Relaxed structures: FeCoNi

Films of FeCoNi with (001) faces were cut to different thicknesses. Each has the bulk's composition, and bare surfaces. Indices refer to the conventional cell of the ordered crystal (Pnma). The in-plane lattice was held at the bulk's, and all atoms relaxed.

The (001) surface of FeCoNi (Pnma), 3.7 Å film, spin-polarized, relaxed in PBEsol:
6
Lattice="4.2915 0 0 0 3.9888 0 0 0 15.5514" pbc="T T F"
Fe 0.715 0.997 6.545
Co 3.609 2.992 6.723
Ni 2.834 0.997 7.786
Ni 1.457 2.992 7.765
Co 0.682 0.997 8.828
Fe 3.576 2.992 9.006

The (001) surface of FeCoNi (Pnma), 3.7 Å film, spin-polarized, relaxed in r2SCAN:
6
Lattice="4.3957 0 0 0 4.0327 0 0 0 15.5514" pbc="T T F"
Fe 0.769 1.008 6.598
Co 3.672 3.025 6.649
Ni 2.93 1.008 7.795
Ni 1.466 3.025 7.756
Co 0.723 1.008 8.903
Fe 3.627 3.025 8.953

The (001) surface of FeCoNi (Pnma), 7.4 Å film, spin-polarized, relaxed in PBEsol:
12
Lattice="4.2915 0 0 0 3.9888 0 0 0 19.2754" pbc="T T F"
Fe 0.709 0.997 6.66
Co 3.553 2.992 6.657
Ni 2.855 0.997 7.722
Ni 1.443 2.992 7.739
Co 0.721 0.997 9.042
Fe 3.594 2.992 8.996
Co 2.867 0.997 10.233
Fe 1.448 2.992 10.28
Ni 3.588 2.992 11.536
Ni 0.709 0.997 11.553
Fe 2.855 0.997 12.616
Co 1.407 2.992 12.618

The (001) surface of FeCoNi (Pnma), 7.4 Å film, spin-polarized, relaxed in r2SCAN:
12
Lattice="4.3957 0 0 0 4.0327 0 0 0 19.2754" pbc="T T F"
Co 3.608 3.025 6.621
Fe 0.735 1.008 6.673
Ni 2.926 1.008 7.704
Ni 1.484 3.025 7.705
Co 0.751 1.008 9.028
Fe 3.684 3.025 9.006
Co 2.949 1.008 10.247
Fe 1.486 3.025 10.269
Ni 0.728 1.008 11.572
Ni 3.681 3.025 11.571
Fe 2.933 1.008 12.602
Co 1.41 3.025 12.655

The (001) surface of FeCoNi (Pnma), 11.2 Å film, spin-polarized, relaxed in PBEsol:
18
Lattice="4.2915 0 0 0 3.9888 0 0 0 22.9994" pbc="T T F"
Fe 0.727 0.997 6.645
Co 3.564 2.992 6.655
Ni 2.871 0.997 7.725
Ni 1.452 2.992 7.741
Co 0.732 0.997 9.036
Fe 3.602 2.992 9.005
Co 2.869 0.997 10.214
Fe 1.451 2.992 10.288
Ni 0.701 0.997 11.505
Ni 3.59 2.992 11.495
Fe 2.84 0.997 12.711
Co 1.423 2.992 12.785
Fe 0.69 0.997 13.995
Co 3.56 2.992 13.964
Ni 2.84 0.997 15.258
Ni 1.42 2.992 15.274
Co 0.727 0.997 16.344
Fe 3.565 2.992 16.355

The (001) surface of FeCoNi (Pnma), 11.2 Å film, spin-polarized, relaxed in r2SCAN (doubtful: the cells may differ in a second way, such as a distortion that only some of them made, so their differences needn't come from the stated change):
18
Lattice="4.3957 0 0 0 4.0327 0 0 0 22.9994" pbc="T T F"
Fe 1.104 1.008 6.552
Co 4.032 3.025 6.738
Ni 3.23 1.008 7.647
Ni 1.822 3.025 7.75
Co 0.98 1.008 8.871
Fe 3.962 3.025 9.134
Co 2.967 1.008 10.084
Fe 1.633 3.025 10.465
Ni 0.677 1.008 11.38
Ni 3.719 3.025 11.619
Fe 2.763 1.008 12.535
Co 1.429 3.025 12.915
Fe 0.434 1.008 13.866
Co 3.416 3.025 14.129
Ni 2.573 1.008 15.249
Ni 1.166 3.025 15.352
Co 0.364 1.008 16.262
Fe 3.292 3.025 16.448

The (001) surface of FeCoNi (Pnma), 14.9 Å film, spin-polarized, relaxed in PBEsol:
24
Lattice="4.2915 0 0 0 3.9888 0 0 0 26.7234" pbc="T T F"
Fe 0.719 0.997 6.644
Co 3.553 2.992 6.646
Ni 2.865 0.997 7.723
Ni 1.443 2.992 7.736
Co 0.728 0.997 9.038
Fe 3.598 2.992 8.993
Co 2.869 0.997 10.217
Fe 1.446 2.992 10.285
Ni 0.694 0.997 11.511
Ni 3.586 2.992 11.492
Fe 2.835 0.997 12.715
Co 1.414 2.992 12.776
Co 3.56 2.992 13.947
Fe 0.69 0.997 14.009
Ni 2.84 0.997 15.212
Ni 1.44 2.992 15.231
Fe 3.592 2.992 16.439
Co 0.723 0.997 16.506
Co 2.874 0.997 17.685
Fe 1.452 2.992 17.731
Ni 0.719 0.997 19
Ni 3.588 2.992 18.987
Fe 2.864 0.997 20.079
Co 1.407 2.992 20.077

The (001) surface of FeCoNi (Pnma), 14.9 Å film, spin-polarized, relaxed in r2SCAN (doubtful: the cells may differ in a second way, such as a distortion that only some of them made, so their differences needn't come from the stated change):
24
Lattice="4.3957 0 0 0 4.0327 0 0 0 26.7234" pbc="T T F"
Fe 0.883 1.008 6.597
Co 3.772 3.025 6.643
Ni 3.043 1.008 7.642
Ni 1.603 3.025 7.724
Co 0.83 1.008 8.933
Fe 3.774 3.025 9.041
Co 2.835 1.008 10.089
Fe 1.456 3.025 10.425
Ni 0.555 1.008 11.476
Ni 3.589 3.025 11.506
Fe 2.693 1.008 12.592
Co 1.341 3.025 12.858
Co 3.538 3.025 13.865
Fe 0.495 1.008 14.131
Ni 2.753 1.008 15.248
Ni 1.392 3.025 15.218
Fe 3.654 3.025 16.298
Co 0.637 1.008 16.634
Fe 1.576 3.025 17.682
Co 3.027 1.008 17.79
Ni 3.801 3.025 18.999
Ni 0.845 1.008 19.081
Fe 3.081 1.008 20.126
Co 1.574 3.025 20.081
